Relaxed structures: BiSb3SeTe5

One point defect at a time was put into BiSb3SeTe5: Se-on-Sb antisite (site 2 of 3); Sb interstitial. The perfect cell has 30 atoms. Its lattice was held, and the atoms relaxed.

A neutral Se-on-Sb antisite (site 2 of 3) in BiSb3SeTe5 (Cm), 30-atom cell, relaxed in PBE+D3(BJ):
30
Lattice="0 -7.3736 0 -6.3857 3.6868 0 2.1286 -1.2289 -19.806" pbc="T T T"
Se 2.114 -8.551 -19.785
Se -0.053 -4.929 -19.785
Se -2.165 -1.208 -19.768
Sb -0.029 -7.31 -18.13
Sb -2.198 -3.693 -18.13
Se -4.399 0.082 -17.801
Te -2.09 -6.11 -16.351
Te -4.268 -2.509 -16.351
Te 0.067 -2.496 -16.409
Te -4.235 -4.912 -13.8
Te 0.008 -4.936 -13.8
Te -2.087 -1.253 -13.798
Bi -2.105 -3.695 -11.961
Bi -4.246 -0.007 -11.971
Bi 0.019 -0.017 -11.961
Te -2.101 -6.154 -9.864
Te -4.236 -2.477 -9.864
Te 0.026 -2.473 -9.896
Sb -4.241 -4.92 -7.872
Sb 0.012 -4.927 -7.872
Sb -2.129 -1.228 -7.862
Te 0.018 -7.377 -6.157
Te -2.117 -3.7 -6.157
Te -4.226 -0.018 -6.143
Te -2.13 -6.137 -3.405
Te -4.264 -2.46 -3.405
Te -0.033 -2.439 -3.444
Sb 0.014 -4.912 -1.675
Sb -2.144 -1.22 -1.707
Sb -4.253 2.444 -1.675

A neutral Sb interstitial in BiSb3SeTe5 (Cm), 30-atom cell, relaxed in PBE+D3(BJ):
31
Lattice="0 -7.3736 0 -6.3857 3.6868 0 2.1286 -1.2289 -19.806" pbc="T T T"
Sb -2.099 -3.702 -18.471
Sb -4.235 -0.013 -18.506
Sb 0.028 -0.018 -18.471
Te -2.02 -6.093 -16.706
Te -4.248 -2.578 -16.706
Te -0.1 -2.4 -16.694
Sb -4.222 -0.02 -15.074
Te -0.072 -4.927 -13.43
Te -4.283 -4.848 -13.43
Te -2.045 -1.277 -13.431
Bi -0.018 -7.334 -11.551
Bi -2.172 -3.691 -11.551
Bi -4.291 0.02 -11.522
Te -4.265 -2.44 -9.571
Te -0.024 -2.444 -9.593
Te -2.148 1.226 -9.571
Sb -0.004 -4.899 -7.64
Sb -2.136 -1.225 -7.609
Sb -4.274 2.452 -7.64
Te -0.009 -7.349 -5.944
Te -2.154 -3.691 -5.944
Te -4.279 0.013 -5.948
Te -4.231 -2.46 -3.615
Te 0.01 -2.464 -3.614
Te -2.114 1.208 -3.615
Sb 0.01 -4.918 -1.932
Sb -2.124 -1.231 -1.937
Sb -4.251 2.451 -1.932
Se -2.084 -3.693 -0.257
Se -4.289 0.018 -0.267
Se 0.028 -0.036 -0.257
